Relaxed structures: PdZrWSe6

One point defect at a time was put into a sheet of PdZrWSe6: Se vacancy (site 2 of 6); W-on-Se antisite (site 3 of 6); W-on-Se antisite (site 6 of 6). The perfect cell has 27 atoms. Its lattice was held, and the atoms relaxed.

A sheet of PdZrWSe6, relaxed in r2SCAN:
27
Lattice="1.7908 -10.096 0 8.5389 6.7214 0 0 0 16.9289" pbc="T T F"
Se 2.727 -6.459 6.539
Se 2.13 -3.093 6.539
Se 1.533 0.272 6.539
Se 8.375 -3.721 6.997
Se 7.778 -0.356 6.997
Se 7.181 3.009 6.997
Se 5.651 -5.94 7.084
Se 5.054 -2.575 7.084
Se 4.458 0.791 7.084
W 4.271 -7.92 7.99
W 3.674 -4.555 7.99
W 3.077 -1.19 7.99
Pd 1.228 -6.725 8.435
Pd 0.631 -3.359 8.435
Pd 0.034 0.006 8.435
Zr 7.254 -2.184 8.898
Zr 6.657 1.181 8.898
Zr 6.06 4.546 8.898
Se 3.225 -6.37 9.783
Se 5.635 -4.207 9.786
Se 2.628 -3.005 9.783
Se 5.038 -0.842 9.786
Se 2.031 0.36 9.783
Se 4.441 2.523 9.786
Se 8.921 -3.624 10.436
Se 8.324 -0.259 10.436
Se 7.727 3.106 10.436

A sheet of PdZrWSe6, relaxed in PBEsol:
27
Lattice="1.7452 -9.8391 0 8.3602 6.5572 0 0 0 16.9289" pbc="T T F"
Se 2.643 -6.297 6.518
Se 2.061 -3.017 6.518
Se 1.48 0.262 6.518
Se 8.185 -3.622 6.944
Se 7.603 -0.343 6.944
Se 7.022 2.937 6.944
Se 5.555 -5.78 7.087
Se 4.974 -2.501 7.087
Se 4.392 0.779 7.087
W 4.14 -7.723 8.017
W 3.559 -4.443 8.017
W 2.977 -1.163 8.017
Pd 1.186 -6.555 8.439
Pd 0.604 -3.276 8.439
Pd 0.023 0.004 8.439
Zr 7.128 -2.119 8.86
Zr 6.546 1.161 8.86
Zr 5.965 4.441 8.86
Se 3.145 -6.208 9.823
Se 5.504 -4.098 9.785
Se 2.563 -2.928 9.823
Se 4.923 -0.818 9.785
Se 1.982 0.352 9.823
Se 4.341 2.461 9.785
Se 8.752 -3.522 10.474
Se 8.17 -0.242 10.474
Se 7.588 3.037 10.474

A neutral Se vacancy (site 2 of 6) in a sheet of PdZrWSe6, 27-atom cell, relaxed in r2SCAN:
26
Lattice="1.7908 -10.096 0 8.5389 6.7214 0 0 0 16.9289" pbc="T T F"
Se 2.737 -6.472 6.535
Se 2.134 -3.078 6.535
Se 5.828 -5.765 6.676
Se 5.28 -2.678 6.676
Se 4.532 0.804 6.738
Se 7.693 -0.403 6.959
Se 7.085 3.025 6.959
Se 8.618 -3.678 7.248
Se 1.755 0.311 7.594
W 4.746 -7.54 7.845
W 3.654 -1.384 7.845
W 3.683 -4.553 7.953
Pd 9.671 0.02 8.369
Pd 9.088 3.308 8.369
Zr 6.546 1.161 8.768
Zr 7.124 -2.193 8.918
Zr 5.935 4.509 8.918
Pd 10.203 -3.397 9.009
Se 3.182 -6.414 9.623
Se 2.573 -2.979 9.623
Se 5.565 -4.22 9.72
Se 4.866 -0.816 9.877
Se 4.289 2.44 9.877
Se 8.211 -0.247 10.347
Se 7.625 3.056 10.347
Se 8.503 -3.699 10.686

A neutral Se vacancy (site 2 of 6) in a sheet of PdZrWSe6, 27-atom cell, relaxed in PBEsol:
26
Lattice="1.7452 -9.8391 0 8.3602 6.5572 0 0 0 16.9289" pbc="T T F"
Se 2.625 -6.316 6.551
Se 2.038 -3.006 6.551
Se 5.695 -5.617 6.714
Se 5.161 -2.607 6.714
Se 4.516 0.801 6.817
Se 7.519 -0.383 6.965
Se 6.929 2.946 6.965
Se 8.274 -3.607 7.107
Se 1.642 0.291 7.175
W 4.598 -7.384 7.856
W 3.523 -1.325 7.856
W 3.574 -4.44 7.975
Pd 9.456 -0.004 8.42
Pd 8.878 3.256 8.42
Pd 10.006 -3.3 8.765
Zr 6.984 -2.132 8.939
Zr 6.45 1.144 8.85
Zr 5.824 4.404 8.939
Se 3.124 -6.275 9.675
Se 2.52 -2.873 9.675
Se 5.434 -4.11 9.759
Se 4.788 -0.775 9.908
Se 4.229 2.375 9.908
Se 8.087 -0.242 10.441
Se 7.511 3.009 10.441
Se 8.466 -3.573 10.631

A neutral W-on-Se antisite (site 3 of 6) in a sheet of PdZrWSe6, 27-atom cell, relaxed in r2SCAN:
27
Lattice="1.7908 -10.096 0 8.5389 6.7214 0 0 0 16.9289" pbc="T T F"
Se 2.205 0.391 6.361
Se 2.6 -6.357 6.524
Se 2.046 -3.233 6.524
Se 8.511 -3.697 6.844
Se 5.634 -5.95 6.913
Se 5.035 -2.571 6.913
Se 7.646 -0.279 6.983
Se 7.083 2.892 6.983
W 4.15 0.736 7.958
W 4.075 -7.582 8.109
W 3.643 -4.561 8.103
W 3.009 -1.575 8.109
Pd 0.273 0.049 8.12
Pd 9.665 0.048 8.464
Pd 9.092 3.279 8.464
Zr 7.27 -2.183 8.762
Zr 6.076 4.55 8.762
Zr 6.753 1.198 9.074
Se 2.149 0.381 9.642
Se 5.727 -4.191 9.76
Se 5.056 -0.865 9.768
Se 4.45 2.551 9.768
Se 3.044 -6.294 9.928
Se 2.484 -3.139 9.928
Se 9.172 -3.58 10.059
Se 8.309 -0.389 10.509
Se 7.668 3.223 10.509

A neutral W-on-Se antisite (site 3 of 6) in a sheet of PdZrWSe6, 27-atom cell, relaxed in PBEsol:
27
Lattice="1.7452 -9.8391 0 8.3602 6.5572 0 0 0 16.9289" pbc="T T F"
Se 2.119 0.376 6.375
Se 2.523 -6.205 6.478
Se 1.98 -3.145 6.478
Se 8.293 -3.603 6.821
Se 5.538 -5.785 6.928
Se 4.956 -2.502 6.928
Se 7.41 -0.249 6.966
Se 6.872 2.782 6.966
W 4.122 0.731 7.938
W 3.959 -7.396 8.097
W 3.524 -4.449 8.093
W 2.919 -1.532 8.097
Pd 0.263 0.047 8.112
Pd 9.435 0.082 8.435
Pd 8.888 3.168 8.435
Zr 7.154 -2.114 8.767
Zr 5.99 4.446 8.767
Zr 6.635 1.177 9.137
Se 2.116 0.375 9.641
Se 5.591 -4.083 9.75
Se 4.955 -0.856 9.781
Se 4.358 2.508 9.781
Se 2.951 -6.134 9.938
Se 2.406 -3.064 9.938
Se 9.018 -3.475 10.102
Se 8.193 -0.383 10.548
Se 7.562 3.178 10.548

A neutral W-on-Se antisite (site 6 of 6) in a sheet of PdZrWSe6, 27-atom cell, relaxed in r2SCAN:
27
Lattice="1.7908 -10.096 0 8.5389 6.7214 0 0 0 16.9289" pbc="T T F"
Se 2.241 -3.099 6.312
Se 1.397 0.018 6.406
Se 2.446 -6.492 6.725
Se 7.123 2.887 6.743
Se 5.348 -6.144 7.033
Se 8.402 -3.65 6.965
Se 5.121 -2.585 7.01
Se 7.76 -0.45 7.132
Se 4.433 0.798 7.09
W 2.332 1.826 7.839
W 3.534 -4.407 7.99
W 3.063 -1.225 7.953
Pd 9.06 3.38 8.245
Pd 0.075 -0.253 8.44
Zr 5.91 4.408 8.461
Pd 9.561 0.298 8.677
Zr 6.652 1.178 8.791
Zr 7.186 -2.367 8.927
Se 3.314 -6.512 9.634
Se 5.604 -4.284 9.711
Se 2.477 -2.997 9.762
Se 2.114 0.335 9.779
Se 5.207 -0.808 9.92
Se 9.052 -4.181 10.449
W 7.65 3.3 10.363
Se 5.289 2.881 10.642
Se 8.481 1.03 10.869

A neutral W-on-Se antisite (site 6 of 6) in a sheet of PdZrWSe6, 27-atom cell, relaxed in PBEsol:
27
Lattice="1.7452 -9.8391 0 8.3602 6.5572 0 0 0 16.9289" pbc="T T F"
Se 2.197 -3.021 6.299
Se 1.348 0.004 6.412
Se 2.378 -6.326 6.737
Se 6.986 2.831 6.691
Se 8.243 -3.499 6.923
Se 5.234 -5.959 7.038
Se 5.044 -2.514 7.041
Se 7.597 -0.42 7.057
Se 4.358 0.774 7.067
W 2.277 1.781 7.868
W 3.435 -4.285 8.029
W 2.979 -1.204 7.996
Pd 8.892 3.281 8.223
Zr 5.829 4.325 8.448
Pd 0.081 -0.295 8.459
Pd 9.322 0.279 8.683
Zr 6.507 1.157 8.767
Zr 7.127 -2.264 8.934
Se 3.234 -6.343 9.669
Se 5.497 -4.154 9.719
Se 2.388 -2.924 9.825
Se 2.063 0.331 9.828
Se 5.046 -0.796 9.881
W 7.506 3.233 10.355
Se 8.844 -4.043 10.479
Se 5.129 2.81 10.57
Se 8.247 0.915 10.869
